BaGa2AsP (P21)

BaGa2AsP was built from BaGa2P2 (P21/c) by replacing 50% of the P by As in an ordered pattern.

The geometry is from PBE (our DFT code, 420 eV cutoff) under symmetry constraints. Single-point runs followed with the hybrid HSE03 (VASP) and r2SCAN (our DFT code). Values from the machine-learned potential MACE-MPA-0 follow a separate relaxation.

Computing times, on virtual CPUs of a shared Intel Xeon (Granite Rapids) server
Method | k-points | One run
PBE (our DFT code) | 3×2×3 | 2.4 min on 1 CPU
r2SCAN (our DFT code) | 3×2×3 | 2.2 min on 2 CPUs
HSE03 (VASP) | 2×1×2 | not given
MACE-MPA-0 | n/a | 1.1 s on 1 CPU
One run is the wall time to compute the 20-atom cell from scratch, at fixed geometry with those k-points, plus any analysis of its bands, orbitals and charges, which differs between methods.

The HSE03 k-mesh misses a band edge, which was reached by a step of 0.08 eV along the PBE bands. The formation energy's elemental references include orthorhombic P. In PBE, the conduction edge lies off the points of symmetry and was only roughly located, which at times puts the electron mass 10% or more off. A review of the runs doubts the band gap, as the k-points may have missed a band edge, or a crossing of bands.

data_BaGa2AsP
_symmetry_space_group_name_H-M 'P21'
_symmetry_Int_Tables_number 4
_cell_length_a 7.498
_cell_length_b 9.933
_cell_length_c 7.586
_cell_angle_alpha 90
_cell_angle_beta 115.43
_cell_angle_gamma 90
loop_
_atom_site_label
_atom_site_fract_x
_atom_site_fract_y
_atom_site_fract_z
As1 0.2177 0.61 0.2808
P1 0.7971 0.3901 0.2225
As2 0.2682 0.3199 0.7024
P2 0.2565 0.1754 0.1974
Ga1 0.0545 0.2124 0.3733
Ga2 0.0575 0.2872 0.8865
Ga3 0.0587 0.514 0.4884
Ga4 0.9353 0.4857 0.0105
Ba1 0.5873 0.3976 0.5244
Ba2 0.5773 0.1078 0.0364

Property | Method and value
Band gap (eV) | PBE gives 1.31, HSE03 gives 1.71, r2SCAN gives 1.62
Formation energy (eV/atom) | PBE gives −0.678, MACE-MPA-0 gives −0.658
Volume per atom (Å³) | PBE gives 25.51, MACE-MPA-0 gives 25.72
Harmonic-mean electron mass (m_e) | PBE gives 0.418

In PBE the gap is indirect; the valence edge is mainly As p and Ga p.